Relaxed structures: Hg3CdSe2Te2

In Hg3CdSe2Te2, a fraction x of the Se atoms was replaced by S. Every composition used one cell of 16 atoms with 4 of these sites, and the atoms and the lattice relaxed.

Hg3CdSe2Te2 (Cm), relaxed in r2SCAN (VASP):
{"group": "Cm", "cell": {"a": 7.813, "b": 4.512, "c": 14.943, "beta": 100.07}, "sites": [["Cd", "2a", 0.2528, 0, 0.7581], ["Hg", "2a", 0.2521, 0.5, 0.2569], ["Hg", "2a", 0.4975, 0.5, 0.9923], ["Hg", "2a", 0.4978, 0, 0.4935], ["Se", "2a", 0.4366, 0.5, 0.8097], ["Se", "2a", 0.4372, 0, 0.3118], ["Te", "2a", 0.1879, 0.5, 0.0633], ["Te", "2a", 0.1881, 0, 0.5645]]}

Hg3CdSe2Te2 (Cm), relaxed in PBEsol (Quantum ESPRESSO):
{"group": "Cm", "cell": {"a": 7.748, "b": 4.476, "c": 14.833, "beta": 100.07}, "sites": [["Cd", "2a", 0.2473, 0.5, 0.2418], ["Hg", "2a", 0.0025, 0.5, 0.5072], ["Hg", "2a", 0.0028, 0, 0.0085], ["Hg", "2a", 0.2476, 0, 0.7425], ["Se", "2a", 0.0628, 0.5, 0.6882], ["Se", "2a", 0.0634, 0, 0.1903], ["Te", "2a", 0.3117, 0.5, 0.4351], ["Te", "2a", 0.312, 0, 0.9363]]}

Hg6Cd2Se3STe4 (Pm), relaxed in PBEsol (Quantum ESPRESSO):
{"group": "Pm", "cell": {"a": 7.707, "b": 4.451, "c": 14.769, "beta": 100.07}, "sites": [["Cd", "1a", 0.2443, 0, 0.7614], ["Cd", "1b", 0.7635, 0.5, 0.7621], ["Hg", "1a", 0.498, 0, 0.4955], ["Hg", "1a", 0.7513, 0, 0.2562], ["Hg", "1a", 0.9956, 0, 0.9849], ["Hg", "1b", 0.2529, 0.5, 0.2565], ["Hg", "1b", 0.4957, 0.5, 0.9905], ["Hg", "1b", 0.9979, 0.5, 0.4918], ["S", "1a", 0.9357, 0, 0.8093], ["Se", "1a", 0.4379, 0, 0.3132], ["Se", "1b", 0.437, 0.5, 0.8085], ["Se", "1b", 0.9371, 0.5, 0.3111], ["Te", "1a", 0.1872, 0, 0.567], ["Te", "1a", 0.6895, 0, 0.0622], ["Te", "1b", 0.1849, 0.5, 0.0618], ["Te", "1b", 0.6916, 0.5, 0.5679]]}

Hg3CdSeSTe2 (Pm), relaxed in PBEsol (Quantum ESPRESSO):
{"group": "Pm", "cell": {"a": 7.665, "b": 4.426, "c": 14.71, "beta": 100.08}, "sites": [["Cd", "1a", 0.2443, 0, 0.7601], ["Cd", "1b", 0.7627, 0.5, 0.7612], ["Hg", "1a", 0.4969, 0, 0.4951], ["Hg", "1a", 0.7612, 0, 0.2596], ["Hg", "1a", 0.9968, 0, 0.984], ["Hg", "1b", 0.2448, 0.5, 0.2605], ["Hg", "1b", 0.4957, 0.5, 0.9931], ["Hg", "1b", 0.9961, 0.5, 0.4843], ["S", "1a", 0.9356, 0, 0.8087], ["S", "1b", 0.9358, 0.5, 0.3104], ["Se", "1a", 0.4386, 0, 0.3125], ["Se", "1b", 0.4374, 0.5, 0.8099], ["Te", "1a", 0.1834, 0, 0.5648], ["Te", "1a", 0.6929, 0, 0.0649], ["Te", "1b", 0.1839, 0.5, 0.0643], ["Te", "1b", 0.694, 0.5, 0.5667]]}

Hg6Cd2SeS3Te4 (Pm), relaxed in PBEsol (Quantum ESPRESSO):
{"group": "Pm", "cell": {"a": 7.621, "b": 4.401, "c": 14.656, "beta": 100.04}, "sites": [["Cd", "1a", 0.2546, 0, 0.7639], ["Cd", "1b", 0.7547, 0.5, 0.7642], ["Hg", "1a", 0.4969, 0, 0.4946], ["Hg", "1a", 0.761, 0, 0.259], ["Hg", "1a", 0.9955, 0, 0.9836], ["Hg", "1b", 0.2442, 0.5, 0.2591], ["Hg", "1b", 0.4947, 0.5, 0.9859], ["Hg", "1b", 0.9963, 0.5, 0.4861], ["S", "1a", 0.9362, 0, 0.8081], ["S", "1b", 0.4364, 0.5, 0.8092], ["S", "1b", 0.9361, 0.5, 0.3113], ["Se", "1a", 0.4384, 0, 0.3123], ["Te", "1a", 0.1856, 0, 0.5677], ["Te", "1a", 0.6897, 0, 0.0632], ["Te", "1b", 0.1864, 0.5, 0.063], ["Te", "1b", 0.6931, 0.5, 0.5688]]}

Hg3CdS2Te2 (Cm), relaxed in r2SCAN (VASP):
{"group": "Cm", "cell": {"a": 7.648, "b": 4.418, "c": 14.693, "beta": 100.03}, "sites": [["Cd", "2a", 0.2543, 0, 0.7628], ["Hg", "2a", 0.2532, 0.5, 0.2614], ["Hg", "2a", 0.4957, 0, 0.4877], ["Hg", "2a", 0.496, 0.5, 0.9865], ["S", "2a", 0.4364, 0.5, 0.8091], ["S", "2a", 0.4368, 0, 0.3114], ["Te", "2a", 0.1886, 0, 0.5662], ["Te", "2a", 0.1888, 0.5, 0.0649]]}

Hg3CdS2Te2 (Cm), relaxed in PBEsol (Quantum ESPRESSO):
{"group": "Cm", "cell": {"a": 7.576, "b": 4.376, "c": 14.602, "beta": 100.0}, "sites": [["Cd", "2a", 0.2456, 0.5, 0.237], ["Hg", "2a", 0.0047, 0.5, 0.5135], ["Hg", "2a", 0.005, 0, 0.0146], ["Hg", "2a", 0.2457, 0, 0.7375], ["S", "2a", 0.0627, 0.5, 0.6888], ["S", "2a", 0.0636, 0, 0.1909], ["Te", "2a", 0.3111, 0.5, 0.4333], ["Te", "2a", 0.3115, 0, 0.9343]]}
